Crystal record: CsRbNaIrCl6 (F-43m)

This crystal was derived from Rb2NaIrCl6 (Fm-3m) by replacing 50% of the Rb by Cs in an ordered pattern.

r2SCAN: meta-GGA DFT (our DFT code), gave the structure
HSE06: hybrid DFT (VASP), at the r2SCAN geometry
PBEsol: plane-wave DFT (our DFT code), relaxed for itself

Computing times, on virtual CPUs of a shared AMD EPYC server
Method | k-points | One run
r2SCAN (our DFT code) | 4×4×4 | 29 s on 1 CPU
PBEsol (our DFT code) | 4×4×4 | 19 s on 1 CPU
mBJ (VASP) | 4×4×4 | not given
DD-r2SCANH (VASP) | 2×2×2 | not given
HSE06 (VASP) | 2×2×2 | not given
HSE06+BSE (VASP) | 5×5×5 | not given
One run is the wall time to compute the 10-atom cell from scratch, at fixed geometry with those k-points, plus any analysis of its bands, orbitals and charges, which differs between methods. One run of DD-r2SCANH (VASP) leaves out the run for its permittivity. The time of a method with +BSE in its name includes its semilocal bands and screening, but not the run whose gap it borrows.

Spin-orbit coupling is left out of the properties listed below, though the crystal holds Ir.

Property | r2SCAN | HSE06 | PBEsol
Band gap (eV) | 1.94 | 3.12 | 1.46
Formation energy (eV/atom) | −1.649 | n/a | −1.436
Volume per atom (Å³) | 26.78 | n/a | 26.12
Mean static permittivity | 6.7 | n/a | 7.9
Bulk modulus (GPa) | n/a | n/a | 24
Harmonic-mean electron mass (m_e) | 0.702 | n/a | 0.625

In r2SCAN the gap is direct; the valence edge is mainly Ir d and Cl p. The hybrid DD-r2SCANH in the program VASP disagrees on the band gap, giving 4.91 eV. mBJ in the program VASP disagrees on the harmonic-mean electron mass, giving 1.051 m_e. Excitons were added by the Bethe-Salpeter equation (HSE06+BSE, in VASP), on r2SCAN bands moved rigidly to the gap of HSE06. In tests, such excitons' binding energies lay 10 to 90% above those of published calculations. The ions are held still. In a polar crystal their screening weakens the real binding, at times severalfold if it is well under 1 eV. In HSE06+BSE, the lowest direct exciton's binding energy is 2.47 eV. The binding energy counts from the smallest direct gap, and that exciton is dark or weak.

At 0 K, r2SCAN finds no imaginary vibration at the zone centre.

The crystal is cubic (F-43m). Its primitive cell in extended XYZ format, in Å:
10
Lattice="0 5.1162 5.1162 5.1162 0 5.1162 5.1162 5.1162 0" pbc="T T T"
Na 0 0 0
Cl 2.752 5.116 5.116
Cl 7.48 5.116 5.116
Cl 5.116 2.752 5.116
Cl 5.116 7.48 5.116
Cl 5.116 5.116 2.752
Cl 5.116 5.116 7.48
Cs 2.558 2.558 2.558
Rb 7.674 7.674 7.674
Ir 5.116 5.116 5.116

Na has 6 Cl at 2.75 Å; Ir has 6 Cl at 2.36 Å.